Relaxed structures: LaNi2SbN

Films of LaNi2SbN with (100) faces were cut to different thicknesses. Each has the bulk's composition, and bare surfaces. Indices refer to the conventional cell of the ordered crystal (Cmcm). The in-plane lattice was held at the bulk's, and all atoms relaxed.

LaNi2SbN (Cmcm), relaxed in BLYP (SIESTA):
{"group": "Cmcm", "cell": {"a": 3.89, "b": 12.667, "c": 7.225}, "sites": [["La", "4c", 0, 0.4659, 0.75], ["N", "4a", 0, 0, 0], ["Ni", "8f", 0, 0.1469, 0.5552], ["Sb", "4c", 0, 0.2646, 0.25]]}

The (100) surface of LaNi2SbN (Cmcm), 3.8 Å film, relaxed in r2SCAN (our DFT code):
20
Lattice="12.1459 0 0 0 7.0632 0 0 0 14.8823" pbc="T T F"
Sb 3.03 1.766 6.226
La 11.522 1.766 6.224
La 0.623 5.297 6.224
Sb 9.116 5.297 6.226
Ni 7.871 0.234 7.145
Ni 7.871 3.298 7.145
Ni 4.275 3.765 7.145
Ni 4.275 6.829 7.145
N 6.073 0 7.339
N 6.073 3.532 7.339
N 0 0 7.543
N 0 3.532 7.543
Ni 1.798 0.234 7.737
Ni 1.798 3.298 7.737
Ni 10.348 3.765 7.737
Ni 10.348 6.829 7.737
La 5.449 1.766 8.659
Sb 9.103 1.766 8.656
Sb 3.043 5.297 8.656
La 6.696 5.297 8.659

The (100) surface of LaNi2SbN (Cmcm), 3.8 Å film, relaxed in PBEsol (our DFT code):
20
Lattice="12.0156 0 0 0 7.0174 0 0 0 14.8823" pbc="T T F"
Sb 2.983 1.754 6.21
Sb 9.033 5.263 6.21
La 11.39 1.754 6.298
La 0.625 5.263 6.298
Ni 7.793 0.261 7.104
Ni 7.793 3.248 7.104
Ni 4.223 3.77 7.104
Ni 4.223 6.757 7.104
N 6.008 0 7.251
N 6.008 3.509 7.251
N 0 0 7.631
N 0 3.509 7.631
Ni 1.785 0.261 7.779
Ni 1.785 3.248 7.779
Ni 10.23 3.77 7.779
Ni 10.23 6.757 7.779
La 5.383 1.754 8.584
La 6.633 5.263 8.584
Sb 8.991 1.754 8.672
Sb 3.025 5.263 8.672

The (100) surface of LaNi2SbN (Cmcm), 3.8 Å film, relaxed in r2SCAN+rVV10 (our DFT code):
20
Lattice="12.0823 0 0 0 7.0399 0 0 0 14.8823" pbc="T T F"
Sb 3.005 1.76 6.216
La 11.446 1.76 6.248
La 0.636 5.28 6.248
Sb 9.077 5.28 6.216
Ni 7.834 0.251 7.12
Ni 7.834 3.269 7.12
Ni 4.248 3.771 7.12
Ni 4.248 6.789 7.12
N 6.041 0 7.307
N 6.041 3.52 7.307
N 0 0 7.575
N 0 3.52 7.575
Ni 1.793 0.251 7.762
Ni 1.793 3.269 7.762
Ni 10.29 3.771 7.762
Ni 10.29 6.789 7.762
La 5.405 1.76 8.635
La 6.677 5.28 8.635
Sb 9.046 1.76 8.667
Sb 3.036 5.28 8.667

The (100) surface of LaNi2SbN (Cmcm), 3.8 Å film, relaxed in BLYP (SIESTA):
20
Lattice="12.6693 0 0 0 7.2213 0 0 0 14.8823" pbc="T T F"
Sb 3.211 1.805 6.16
La 12 1.805 6.179
La 0.669 5.416 6.179
Sb 9.458 5.416 6.16
Ni 8.187 0.26 7.179
Ni 8.187 3.351 7.179
Ni 4.483 3.87 7.179
Ni 4.483 6.962 7.179
N 6.335 0 7.416
N 6.335 3.611 7.416
N 0 0 7.467
N 0 3.611 7.467
Ni 1.852 0.26 7.703
Ni 1.852 3.351 7.703
Ni 10.817 3.87 7.703
Ni 10.817 6.962 7.703
La 5.665 1.805 8.703
Sb 9.545 1.805 8.722
Sb 3.124 5.416 8.722
La 7.004 5.416 8.703

The (100) surface of LaNi2SbN (Cmcm), 5.6 Å film, relaxed in r2SCAN (our DFT code):
30
Lattice="12.1459 0 0 0 7.0632 0 0 0 16.7647" pbc="T T F"
Sb 2.758 1.766 6.23
Sb 9.388 5.297 6.23
N 6.073 0 6.603
Ni 7.798 0.245 6.63
Ni 7.798 3.286 6.63
N 6.073 3.532 6.603
Ni 4.347 3.777 6.63
Ni 4.347 6.818 6.63
La 11.628 1.766 6.725
La 0.518 5.297 6.725
N 0 0 8.382
Ni 1.999 0.415 8.382
La 5.477 1.766 8.382
Sb 8.822 1.766 8.382
Ni 1.999 3.116 8.382
N 0 3.532 8.382
Ni 10.147 3.947 8.382
Sb 3.324 5.297 8.382
La 6.669 5.297 8.382
Ni 10.147 6.648 8.382
La 11.628 1.766 10.04
La 0.518 5.297 10.04
Ni 7.798 0.245 10.135
Ni 7.798 3.286 10.135
Ni 4.347 3.777 10.135
Ni 4.347 6.818 10.135
N 6.073 0 10.162
N 6.073 3.532 10.162
Sb 2.758 1.766 10.535
Sb 9.388 5.297 10.535

The (100) surface of LaNi2SbN (Cmcm), 5.6 Å film, relaxed in PBEsol (our DFT code):
30
Lattice="12.0156 0 0 0 7.0174 0 0 0 16.7647" pbc="T T F"
Sb 2.737 1.754 6.251
Sb 9.278 5.263 6.251
N 6.008 0 6.613
Ni 7.726 0.26 6.642
Ni 7.726 3.249 6.642
N 6.008 3.509 6.613
Ni 4.289 3.769 6.642
Ni 4.289 6.757 6.642
La 11.516 1.754 6.735
La 0.5 5.263 6.735
N 0 0 8.382
Ni 1.963 0.419 8.382
La 5.419 1.754 8.382
Sb 8.742 1.754 8.382
Ni 1.963 3.09 8.382
N 0 3.509 8.382
Ni 10.053 3.927 8.382
Sb 3.274 5.263 8.382
La 6.597 5.263 8.382
Ni 10.053 6.599 8.382
La 11.516 1.754 10.029
La 0.5 5.263 10.029
Ni 7.726 0.26 10.123
Ni 7.726 3.249 10.123
Ni 4.289 3.769 10.123
Ni 4.289 6.757 10.123
N 6.008 0 10.152
N 6.008 3.509 10.152
Sb 2.737 1.754 10.513
Sb 9.278 5.263 10.513

The (100) surface of LaNi2SbN (Cmcm), 5.6 Å film, relaxed in r2SCAN+rVV10 (our DFT code):
30
Lattice="12.0823 0 0 0 7.0399 0 0 0 16.7647" pbc="T T F"
Sb 2.741 1.76 6.23
Sb 9.342 5.28 6.23
N 6.041 0 6.602
Ni 7.764 0.254 6.625
Ni 7.764 3.266 6.625
N 6.041 3.52 6.602
Ni 4.318 3.774 6.625
Ni 4.318 6.786 6.625
La 11.555 1.76 6.722
La 0.528 5.28 6.722
N 0 0 8.382
Ni 1.992 0.417 8.382
La 5.44 1.76 8.382
Sb 8.769 1.76 8.382
Ni 1.992 3.103 8.382
N 0 3.52 8.382
Ni 10.09 3.936 8.382
Sb 3.313 5.28 8.382
La 6.642 5.28 8.382
Ni 10.09 6.623 8.382
La 11.555 1.76 10.042
La 0.528 5.28 10.042
Ni 7.764 0.254 10.139
Ni 7.764 3.266 10.139
Ni 4.318 3.774 10.139
Ni 4.318 6.786 10.139
N 6.041 0 10.163
N 6.041 3.52 10.163
Sb 2.741 1.76 10.534
Sb 9.342 5.28 10.534

The (100) surface of LaNi2SbN (Cmcm), 5.6 Å film, relaxed in BLYP (SIESTA):
30
Lattice="12.6693 0 0 0 7.2213 0 0 0 16.7647" pbc="T T F"
Sb 2.9 1.805 6.17
Sb 9.769 5.416 6.17
N 6.335 0 6.604
Ni 8.089 0.296 6.575
Ni 8.089 3.315 6.575
N 6.335 3.611 6.604
Ni 4.58 3.906 6.575
Ni 4.58 6.926 6.575
La 12.187 1.805 6.689
La 0.482 5.416 6.689
N 0 0 8.382
Ni 2.002 0.455 8.382
La 5.722 1.805 8.382
Sb 9.274 1.805 8.382
Ni 2.002 3.155 8.382
N 0 3.611 8.382
Ni 10.667 4.066 8.382
Sb 3.395 5.416 8.382
La 6.947 5.416 8.382
Ni 10.667 6.766 8.382
La 12.187 1.805 10.076
La 0.482 5.416 10.076
N 6.335 0 10.161
Ni 8.089 0.296 10.19
Ni 8.089 3.315 10.19
N 6.335 3.611 10.161
Ni 4.58 3.906 10.19
Ni 4.58 6.926 10.19
Sb 2.9 1.805 10.595
Sb 9.769 5.416 10.595

The (100) surface of LaNi2SbN (Cmcm), 7.5 Å film, relaxed in r2SCAN (our DFT code):
40
Lattice="12.1459 0 0 0 7.0632 0 0 0 18.647" pbc="T T F"
Sb 2.888 1.766 6.069
Sb 9.258 5.297 6.069
La 11.621 1.766 6.559
La 0.525 5.297 6.559
Ni 7.817 0.179 6.81
Ni 7.817 3.352 6.81
Ni 4.329 3.711 6.81
Ni 4.329 6.884 6.81
N 6.073 0 6.879
N 6.073 3.532 6.879
N 0 0 8.014
N 0 3.532 8.014
Ni 1.954 0.426 8.057
Ni 1.954 3.106 8.057
Ni 10.192 3.958 8.057
Ni 10.192 6.637 8.057
Sb 8.865 1.766 8.44
Sb 3.281 5.297 8.44
La 5.602 1.766 8.54
La 6.544 5.297 8.54
La 11.675 1.766 10.107
La 0.471 5.297 10.107
Sb 2.792 1.766 10.207
Sb 9.354 5.297 10.207
N 6.073 0 10.633
Ni 8.027 0.426 10.59
Ni 8.027 3.106 10.59
N 6.073 3.532 10.633
Ni 4.119 3.958 10.59
Ni 4.119 6.637 10.59
N 0 0 11.768
Ni 1.744 0.179 11.837
Ni 1.744 3.352 11.837
N 0 3.532 11.768
Ni 10.402 3.711 11.837
Ni 10.402 6.884 11.837
La 5.548 1.766 12.088
La 6.598 5.297 12.088
Sb 8.961 1.766 12.578
Sb 3.185 5.297 12.578

The (100) surface of LaNi2SbN (Cmcm), 7.5 Å film, relaxed in PBEsol (our DFT code):
40
Lattice="12.0156 0 0 0 7.0174 0 0 0 18.647" pbc="T T F"
Sb 2.847 1.754 6.103
Sb 9.168 5.263 6.103
La 11.482 1.754 6.588
La 0.533 5.263 6.588
Ni 7.745 0.195 6.827
Ni 7.745 3.313 6.827
Ni 4.27 3.704 6.827
Ni 4.27 6.822 6.827
N 6.008 0 6.869
N 6.008 3.509 6.869
N 0 0 8.05
N 0 3.509 8.05
Ni 1.912 0.42 8.081
Ni 1.912 3.089 8.081
Ni 10.103 3.929 8.081
Ni 10.103 6.598 8.081
La 5.543 1.754 8.538
Sb 8.774 1.754 8.473
Sb 3.242 5.263 8.473
La 6.472 5.263 8.538
La 11.551 1.754 10.109
La 0.465 5.263 10.109
Sb 2.766 1.754 10.174
Sb 9.25 5.263 10.174
N 6.008 0 10.597
Ni 7.92 0.42 10.566
Ni 7.92 3.089 10.566
N 6.008 3.509 10.597
Ni 4.095 3.929 10.566
Ni 4.095 6.598 10.566
N 0 0 11.778
Ni 1.737 0.195 11.82
Ni 1.737 3.313 11.82
N 0 3.509 11.778
Ni 10.278 3.704 11.82
Ni 10.278 6.822 11.82
La 5.474 1.754 12.059
La 6.541 5.263 12.059
Sb 8.855 1.754 12.544
Sb 3.161 5.263 12.544

The (100) surface of LaNi2SbN (Cmcm), 7.5 Å film, relaxed in r2SCAN+rVV10 (our DFT code):
40
Lattice="12.0823 0 0 0 7.0399 0 0 0 18.647" pbc="T T F"
Sb 2.866 1.76 6.076
Sb 9.217 5.28 6.076
La 11.549 1.76 6.565
La 0.533 5.28 6.565
Ni 7.781 0.19 6.804
Ni 7.781 3.33 6.804
Ni 4.302 3.71 6.804
Ni 4.302 6.85 6.804
N 6.041 0 6.869
N 6.041 3.52 6.869
N 0 0 8.031
N 0 3.52 8.031
Ni 1.947 0.426 8.07
Ni 1.947 3.094 8.07
Ni 10.136 3.946 8.07
Ni 10.136 6.614 8.07
Sb 8.815 1.76 8.448
Sb 3.267 5.28 8.448
La 5.564 1.76 8.54
La 6.519 5.28 8.54
La 11.605 1.76 10.107
La 0.478 5.28 10.107
Sb 2.774 1.76 10.199
Sb 9.308 5.28 10.199
N 6.041 0 10.616
Ni 7.988 0.426 10.577
Ni 7.988 3.094 10.577
N 6.041 3.52 10.616
Ni 4.095 3.946 10.577
Ni 4.095 6.614 10.577
N 0 0 11.778
Ni 1.74 0.19 11.843
Ni 1.74 3.33 11.843
N 0 3.52 11.778
Ni 10.343 3.71 11.843
Ni 10.343 6.85 11.843
La 5.508 1.76 12.082
La 6.574 5.28 12.082
Sb 8.907 1.76 12.571
Sb 3.176 5.28 12.571

The (100) surface of LaNi2SbN (Cmcm), 7.5 Å film, relaxed in BLYP (SIESTA):
40
Lattice="12.6693 0 0 0 7.2213 0 0 0 18.647" pbc="T T F"
Sb 3.036 1.805 5.931
Sb 9.633 5.416 5.931
La 12.11 1.805 6.494
La 0.559 5.416 6.494
Ni 8.129 0.17 6.755
Ni 8.129 3.441 6.755
Ni 4.541 3.781 6.755
Ni 4.541 7.051 6.755
N 6.335 0 6.883
N 6.335 3.611 6.883
Ni 1.988 0.43 7.949
Ni 1.988 3.181 7.949
Ni 10.682 4.04 7.949
Ni 10.682 6.792 7.949
N 0 0 7.965
N 0 3.611 7.965
Sb 9.256 1.805 8.424
Sb 3.413 5.416 8.424
La 5.877 1.805 8.521
La 6.792 5.416 8.521
La 12.212 1.805 10.126
La 0.457 5.416 10.126
Sb 2.922 1.805 10.223
Sb 9.748 5.416 10.223
N 6.335 0 10.682
Ni 8.322 0.43 10.698
Ni 8.322 3.181 10.698
N 6.335 3.611 10.682
Ni 4.347 4.04 10.698
Ni 4.347 6.792 10.698
N 0 0 11.764
N 0 3.611 11.764
Ni 1.794 0.17 11.892
Ni 1.794 3.441 11.892
Ni 10.875 3.781 11.892
Ni 10.875 7.051 11.892
La 5.775 1.805 12.153
La 6.894 5.416 12.153
Sb 9.371 1.805 12.716
Sb 3.298 5.416 12.716
